Trigonal Ta3Nb5C8 from first principles

This crystal was built from Ta3Nb5N8 (P3m1; itself made from NbN by substitution) by replacing N by C.

We optimised the atoms and lattice with plane-wave r2SCAN in VASP, keeping the symmetry. For comparison we relaxed it with PBEsol (VASP) and the machine-learned potential PET-OMat-S.

Computing times, on virtual CPUs of a shared server
Method | k-points | One run
r2SCAN (VASP) | 12×12×2 | not given
r2SCAN (GPAW) | 12×12×2 | 16 min on 8 CPUs
PBEsol (VASP) | 12×12×2 | not given
PET-OMat-S | n/a | under 1 s on 1 CPU
One run is the wall time to compute the 16-atom cell from scratch, at fixed geometry with those k-points, plus any analysis of its bands, orbitals and charges, which differs between methods.

The density of states is a broadened average over interpolated bands, and can be 20% or more from the value at the Fermi level itself. The formation energy's elemental references include diamond-cubic C.

Property | r2SCAN | PBEsol | PET-OMat-S
Formation energy (eV/atom) | −0.272 | −0.226 | −0.175
Volume per atom (Å³) | 11.58 | 11.34 | 11.70
Bulk modulus (GPa) | n/a | n/a | 270
Density of states within 0.4 eV of E_F (states/eV per atom) | 0.71 | 0.74 | n/a

It has no band gap in r2SCAN, and the states at the Fermi level are mainly Nb d and Ta d.

At 0 K, PET-OMat-S finds no imaginary vibration in a supercell of 64 atoms.

The crystal is trigonal (P3m1). Its primitive cell in extended XYZ format, in Å:
16
Lattice="1.5274 2.6456 0 -3.0549 0 0 0 0 22.9173" pbc="T T T"
C 0 1.764 22.917
C 0 1.764 2.853
C 0 1.764 5.728
C 0 1.764 8.594
C 0 1.764 11.46
C 0 1.764 14.335
C 0 1.764 17.179
C 0 1.764 20.063
Nb 0 0 4.299
Nb 0 0 7.162
Nb 0 0 10.026
Nb 0 0 12.889
Nb 0 0 18.62
Ta 0 0 1.434
Ta 0 0 15.756
Ta 0 0 21.483